Computed properties of Mg2Pb2Zn3S7 (Cm)

Mg2Pb2Zn3S7 was derived from Mg2Cd2Zn3S7 (Cm; itself made from ZnS by substitution) by replacing Cd by Pb.

How was it computed?
r2SCAN: meta-GGA DFT (VASP), gave the structure
G0W0@r2SCAN: many-body GW (VASP), at the r2SCAN geometry
PBEsol: plane-wave DFT (VASP), relaxed for itself

Computing times, on virtual CPUs of a shared Intel Xeon server
Method | k-points | One run
r2SCAN (VASP) | 6×5×6 | not given
r2SCAN (GPAW) | 6×5×6 | 88 min on 8 CPUs
PBEsol (VASP) | 6×5×6 | not given
TPSS (VASP) | 6×5×6 | not given
MS1 (VASP) | 6×5×6 | not given
HSE06 (VASP) | 4×3×4 | not given
G0W0@r2SCAN (VASP) | 3×2×3 | not given
One run is the wall time to compute the 14-atom cell from scratch, at fixed geometry with those k-points, plus any analysis of its bands, orbitals and charges, which differs between methods.

The G0W0@r2SCAN k-mesh misses a band edge, which was reached by a step of 0.40 eV along the r2SCAN bands. Spin-orbit coupling is left out of the properties listed below, though the crystal holds Pb. The formation energy's elemental references include the S8 molecule.

Where are the atoms?
The crystal is monoclinic (Cm). Its primitive cell in extended XYZ format, in Å:
14
Lattice="0 3.9566 0 -1.2 0 5.772 14.5692 -1.9783 -0.1552" pbc="T T T"
Mg -0.031 0 0.313
Mg 5.659 1.978 3.839
S -0.504 1.978 5.001
S 1.125 0 2.4
S 3.382 1.978 4.721
S 5.948 0 2.4
S 8.359 1.978 0.043
S 9.447 0 3.296
S 12.087 1.978 0.486
Zn 1.306 1.978 3.548
Zn 8.064 0 1.363
Zn 9.202 1.978 4.631
Pb 3.737 0 0.667
Pb 12.135 0 2.437

What does the calculation predict?
Band gap (eV): r2SCAN gives 1.52, G0W0@r2SCAN gives 2.08, PBEsol gives 1.18
Formation energy (eV/atom): r2SCAN gives −0.978, PBEsol gives −0.797
Volume per atom (Å³): r2SCAN gives 23.71, PBEsol gives 23.29
Harmonic-mean electron mass (m_e): r2SCAN gives 0.798, PBEsol gives 0.779

In r2SCAN the gap is indirect; the valence edge is mainly S p; the conduction edge is mainly Pb p and S p.

What is known of its stability?
At 0 K, the machine-learned potential MACE-MPA-0 finds no imaginary vibration in a supercell of 56 atoms.